Relaxed structures: CaSnO3

In CaSnO3, every Sn atom was replaced by Si, Ge or Pt. Each began in the structure of CaSnO3, and the atoms and the lattice relaxed within its symmetry.

CaSnO3 (Cmcm), relaxed in r2SCAN:
{"group": "Cmcm", "cell": {"a": 3.124, "b": 10.35, "c": 7.534}, "sites": [["Ca", "4c", 0, 0.2571, 0.75], ["O", "4c", 0, 0.0782, 0.25], ["O", "8f", 0, 0.3699, 0.0558], ["Sn", "4a", 0, 0, 0]]}

CaSiO3 (Cmcm), relaxed in r2SCAN:
{"group": "Cmcm", "cell": {"a": 2.783, "b": 9.815, "c": 6.845}, "sites": [["Ca", "4c", 0, 0.2571, 0.75], ["O", "4c", 0, 0.0532, 0.25], ["O", "8f", 0, 0.3813, 0.0442], ["Si", "4a", 0, 0, 0]]}

CaGeO3 (Cmcm), relaxed in r2SCAN:
{"group": "Cmcm", "cell": {"a": 2.921, "b": 9.981, "c": 7.121}, "sites": [["Ca", "4c", 0, 0.2564, 0.75], ["Ge", "4a", 0, 0, 0], ["O", "4c", 0, 0.0634, 0.25], ["O", "8f", 0, 0.3759, 0.048]]}

CaGeO3 (Cmcm), relaxed in PBEsol:
{"group": "Cmcm", "cell": {"a": 2.926, "b": 9.955, "c": 7.125}, "sites": [["Ca", "4c", 0, 0.2563, 0.75], ["Ge", "4a", 0, 0, 0], ["O", "4c", 0, 0.0653, 0.25], ["O", "8f", 0, 0.3747, 0.0484]]}

CaPtO3 (Cmcm), relaxed in r2SCAN:
{"group": "Cmcm", "cell": {"a": 3.142, "b": 9.891, "c": 7.35}, "sites": [["Ca", "4c", 0, 0.2496, 0.75], ["O", "4c", 0, 0.0832, 0.25], ["O", "8f", 0, 0.372, 0.0472], ["Pt", "4a", 0, 0, 0]]}

CaGeO3 (Cmcm), held on the lattice of CaSnO3, relaxed in r2SCAN:
{"group": "Cmcm", "cell": {"a": 3.124, "b": 10.35, "c": 7.534}, "sites": [["Ca", "4c", 0, 0.2662, 0.75], ["Ge", "4a", 0, 0, 0], ["O", "4c", 0, 0.0623, 0.25], ["O", "8f", 0, 0.3795, 0.0425]]}

CaGeO3 (Cmcm), held on the lattice of CaSnO3, relaxed in PBEsol:
{"group": "Cmcm", "cell": {"a": 3.124, "b": 10.326, "c": 7.526}, "sites": [["Ca", "4c", 0, 0.2668, 0.75], ["Ge", "4a", 0, 0, 0], ["O", "4c", 0, 0.064, 0.25], ["O", "8f", 0, 0.3784, 0.0427]]}
